Relaxed structures: VS

Shear strain was applied to VS between [001] and [100]. The strain is the decrease of the right angle between them, in hundredths of a radian. Only the atoms relaxed in the strained cells.

VS (Pnma), relaxed in LDA (VASP):
{"group": "Pnma", "cell": {"a": 5.743, "b": 3.133, "c": 5.686}, "sites": [["S", "4c", 0.2179, 0.25, 0.576], ["V", "4c", 0.0103, 0.25, 0.1988]]}

VS (Pnma), relaxed in MS0 (VASP):
{"group": "Pnma", "cell": {"a": 5.881, "b": 3.216, "c": 5.734}, "sites": [["S", "4c", 0.2081, 0.25, 0.5751], ["V", "4c", 0.0152, 0.25, 0.1853]]}

VS (Pnma), relaxed in HISS (our DFT code):
{"group": "Pnma", "cell": {"a": 5.985, "b": 3.171, "c": 5.604}, "sites": [["S", "4c", 0.2092, 0.25, 0.5731], ["V", "4c", 0.0172, 0.25, 0.1722]]}

VS (Pnma), +0.75% shear strain between [001] and [100], relaxed in PBEsol (our DFT code):
{"group": "P2_1/m", "cell": {"a": 5.717, "b": 3.15, "c": 5.77, "beta": 90.43}, "sites": [["S", "2e", 0.0758, 0.25, 0.2824], ["S", "2e", 0.4241, 0.25, 0.7824], ["V", "2e", 0.1981, 0.75, 0.0111], ["V", "2e", 0.3022, 0.75, 0.51]]}

VS (Pnma), +0.75% shear strain between [001] and [100], relaxed in r2SCAN (our DFT code):
{"group": "P2_1/m", "cell": {"a": 5.763, "b": 3.209, "c": 5.841, "beta": 90.43}, "sites": [["S", "2e", 0.0776, 0.25, 0.2825], ["S", "2e", 0.4223, 0.25, 0.7825], ["V", "2e", 0.1935, 0.75, 0.0121], ["V", "2e", 0.3068, 0.75, 0.5108]]}

VS (Pnma), +0.75% shear strain between [001] and [100], relaxed in HISS (our DFT code):
{"group": "P2_1/m", "cell": {"a": 5.603, "b": 3.172, "c": 5.991, "beta": 90.43}, "sites": [["S", "2e", 0.0729, 0.25, 0.2907], ["S", "2e", 0.4271, 0.25, 0.7904], ["V", "2e", 0.1717, 0.75, 0.018], ["V", "2e", 0.3283, 0.75, 0.5169]]}

VS (Pnma), +0.75% shear strain between [001] and [100], relaxed in LDA (CP2K):
{"group": "P2_1/m", "cell": {"a": 5.678, "b": 3.134, "c": 5.726, "beta": 90.43}, "sites": [["S", "2e", 0.0767, 0.25, 0.2805], ["S", "2e", 0.4232, 0.25, 0.7806], ["V", "2e", 0.2003, 0.75, 0.0101], ["V", "2e", 0.3, 0.75, 0.5091]]}

VS (Pnma), +1.5% shear strain between [001] and [100], relaxed in PBEsol (our DFT code):
{"group": "P2_1/m", "cell": {"a": 5.717, "b": 3.15, "c": 5.77, "beta": 90.86}, "sites": [["S", "2e", 0.0757, 0.25, 0.2824], ["S", "2e", 0.424, 0.25, 0.7825], ["V", "2e", 0.1981, 0.75, 0.0117], ["V", "2e", 0.3024, 0.75, 0.5095]]}

VS (Pnma), +1.5% shear strain between [001] and [100], relaxed in r2SCAN (our DFT code):
{"group": "P2_1/m", "cell": {"a": 5.763, "b": 3.209, "c": 5.842, "beta": 90.86}, "sites": [["S", "2e", 0.0776, 0.25, 0.2826], ["S", "2e", 0.4223, 0.25, 0.7826], ["V", "2e", 0.1934, 0.75, 0.0128], ["V", "2e", 0.3071, 0.75, 0.5102]]}

VS (Pnma), +1.5% shear strain between [001] and [100], relaxed in HISS (our DFT code):
{"group": "P2_1/m", "cell": {"a": 5.603, "b": 3.172, "c": 5.992, "beta": 90.86}, "sites": [["S", "2e", 0.0729, 0.25, 0.2909], ["S", "2e", 0.4271, 0.25, 0.7902], ["V", "2e", 0.1717, 0.75, 0.0186], ["V", "2e", 0.3284, 0.75, 0.5163]]}

VS (Pnma), +1.5% shear strain between [001] and [100], relaxed in LDA (CP2K):
{"group": "P2_1/m", "cell": {"a": 5.678, "b": 3.134, "c": 5.726, "beta": 90.86}, "sites": [["S", "2e", 0.0767, 0.25, 0.2805], ["S", "2e", 0.4231, 0.25, 0.7807], ["V", "2e", 0.2003, 0.75, 0.0106], ["V", "2e", 0.3003, 0.75, 0.5087]]}

VS (Pnma), +2.25% shear strain between [001] and [100], relaxed in PBEsol (our DFT code):
{"group": "P2_1/m", "cell": {"a": 5.717, "b": 3.15, "c": 5.77, "beta": 91.29}, "sites": [["S", "2e", 0.0756, 0.25, 0.2825], ["S", "2e", 0.4239, 0.25, 0.7826], ["V", "2e", 0.198, 0.75, 0.0123], ["V", "2e", 0.3026, 0.75, 0.5091]]}

VS (Pnma), +2.25% shear strain between [001] and [100], relaxed in LDA (VASP):
{"group": "P2_1/m", "cell": {"a": 5.687, "b": 3.134, "c": 5.741, "beta": 91.29}, "sites": [["S", "2e", 0.0757, 0.25, 0.2823], ["S", "2e", 0.4237, 0.25, 0.7824], ["V", "2e", 0.1988, 0.75, 0.012], ["V", "2e", 0.3019, 0.75, 0.5088]]}

VS (Pnma), +2.25% shear strain between [001] and [100], relaxed in r2SCAN (our DFT code):
{"group": "P2_1/m", "cell": {"a": 5.763, "b": 3.209, "c": 5.842, "beta": 91.29}, "sites": [["S", "2e", 0.0774, 0.25, 0.2829], ["S", "2e", 0.4224, 0.25, 0.7829], ["V", "2e", 0.1929, 0.75, 0.0138], ["V", "2e", 0.3077, 0.75, 0.5098]]}

VS (Pnma), +2.25% shear strain between [001] and [100], relaxed in MS0 (VASP):
{"group": "P2_1/m", "cell": {"a": 5.736, "b": 3.215, "c": 5.878, "beta": 91.29}, "sites": [["S", "2e", 0.0752, 0.25, 0.2924], ["S", "2e", 0.4248, 0.25, 0.7918], ["V", "2e", 0.1851, 0.75, 0.0168], ["V", "2e", 0.3147, 0.75, 0.514]]}

VS (Pnma), +2.25% shear strain between [001] and [100], relaxed in HSE06 (our DFT code):
{"group": "P2_1/m", "cell": {"a": 5.632, "b": 3.183, "c": 5.95, "beta": 91.29}, "sites": [["S", "2e", 0.0734, 0.25, 0.2909], ["S", "2e", 0.4267, 0.25, 0.7903], ["V", "2e", 0.1756, 0.75, 0.0193], ["V", "2e", 0.3249, 0.75, 0.5157]]}

VS (Pnma), +2.25% shear strain between [001] and [100], relaxed in HISS (our DFT code):
{"group": "P2_1/m", "cell": {"a": 5.603, "b": 3.172, "c": 5.992, "beta": 91.29}, "sites": [["S", "2e", 0.0729, 0.25, 0.291], ["S", "2e", 0.4272, 0.25, 0.79], ["V", "2e", 0.1717, 0.75, 0.0192], ["V", "2e", 0.3284, 0.75, 0.5158]]}
